Si4N4SO (Cm)

Si4N4SO was derived from Ti2N2O (Cmc21; itself made from Si2N2O by substitution) by replacing 50% of the O by S in an ordered pattern, then replacing Ti by Si.

The geometry is from PBE (VASP, 520 eV cutoff) under symmetry constraints. Single-point runs followed with the hybrid HSE06 (VASP) and SCAN (VASP). Values from the machine-learned potential SevenNet-0+D3(BJ) follow a separate relaxation.

Computing times, on virtual CPUs of a shared server
Method | k-points | One run
PBE (VASP) | 5×5×5 | 92 s on 1 CPU
SCAN (VASP) | 5×5×5 | 4.8 min on 1 CPU
HSE06 (VASP) | 3×3×3 | 3.9 min on 2 CPUs
SevenNet-0+D3(BJ) | n/a | under 1 s on 1 CPU
One run is the wall time to compute the 10-atom cell from scratch, at fixed geometry with those k-points, plus any analysis of its bands, orbitals and charges, which differs between methods.

The formation energy's elemental references include the S8 molecule. In PBE, the conduction edge lies off the points of symmetry and was only roughly located, which at times puts the electron mass 10% or more off.

Property | Method and value
Band gap (eV) | PBE gives 4.60, HSE06 gives 5.99, SCAN gives 5.15
Formation energy (eV/atom) | PBE gives −1.266, SevenNet-0+D3(BJ) gives −1.391
Volume per atom (Å³) | PBE gives 12.78, SevenNet-0+D3(BJ) gives 12.43
Bulk modulus (GPa) | SevenNet-0+D3(BJ) gives 118
Harmonic-mean electron mass (m_e) | PBE gives 0.788, SCAN gives 0.775

In PBE the gap is indirect; the valence edge is mainly N p.

At 0 K, SevenNet-0+D3(BJ) finds no imaginary vibration in a supercell of 80 atoms.

The crystal is monoclinic, Cm (No. 8), with a = 5.505 Å, b = 9.526 Å, c = 4.874 Å, β = 90.7°. Its sites are N 4b (0.102, 0.233, 0.622), 4b (0.354, 0.301, 0.124); S 2a (0.323, 0, 0.190); O 2a (0.813, 0, 0.703); Si 4b (0.140, 0.190, 0.278), 4b (0.337, 0.331, 0.772).